Relaxed structures: WVS3Se

A uniaxial stress strained WVS3Se along [11-20]. Positive strain is tensile. The atoms and the rest of the lattice relaxed, so that the only stress is the imposed one.

WVS3Se (P3m1), +1% uniaxial strain along [11-20], spin-polarized, relaxed in PBE+D3(BJ):
{"group": "Cm", "cell": {"a": 5.49, "b": 3.209, "c": 12.085, "beta": 90.02}, "sites": [["S", "2a", 0.1675, 0.5, 0.1165], ["S", "2a", 0.1677, 0.5, 0.3749], ["S", "2a", 0.3323, 0, 0.8786], ["Se", "2a", 0.3323, 0, 0.6234], ["V", "2a", 0.1666, 0.5, 0.7609], ["W", "2a", 0.3335, 0, 0.2456]]}

WVS3Se (P3m1), +2% uniaxial strain along [11-20], spin-polarized, relaxed in PBE+D3(BJ):
{"group": "Cm", "cell": {"a": 5.477, "b": 3.241, "c": 12.069, "beta": 90.05}, "sites": [["S", "2a", 0.1684, 0.5, 0.1168], ["S", "2a", 0.1688, 0.5, 0.3748], ["S", "2a", 0.3312, 0, 0.8784], ["Se", "2a", 0.3313, 0, 0.6234], ["V", "2a", 0.1666, 0.5, 0.7609], ["W", "2a", 0.3337, 0, 0.2457]]}

WVS3Se (P3m1), +3% uniaxial strain along [11-20], spin-polarized, relaxed in PBE+D3(BJ):
{"group": "Cm", "cell": {"a": 5.462, "b": 3.273, "c": 12.054, "beta": 90.04}, "sites": [["S", "2a", 0.1705, 0.5, 0.117], ["S", "2a", 0.1709, 0.5, 0.3747], ["S", "2a", 0.3288, 0, 0.8782], ["Se", "2a", 0.3294, 0, 0.6234], ["V", "2a", 0.1654, 0.5, 0.7608], ["W", "2a", 0.335, 0, 0.2458]]}

WVS3Se (P3m1), +3% uniaxial strain along [11-20], other dimensions held, spin-polarized, relaxed in PBE+D3(BJ):
{"group": "Cm", "cell": {"a": 5.503, "b": 3.273, "c": 12.102, "beta": 90.0}, "sites": [["S", "2a", 0.1698, 0.5, 0.1178], ["S", "2a", 0.1698, 0.5, 0.3739], ["S", "2a", 0.3296, 0, 0.8776], ["Se", "2a", 0.3304, 0, 0.6242], ["V", "2a", 0.1657, 0.5, 0.7609], ["W", "2a", 0.3347, 0, 0.2457]]}
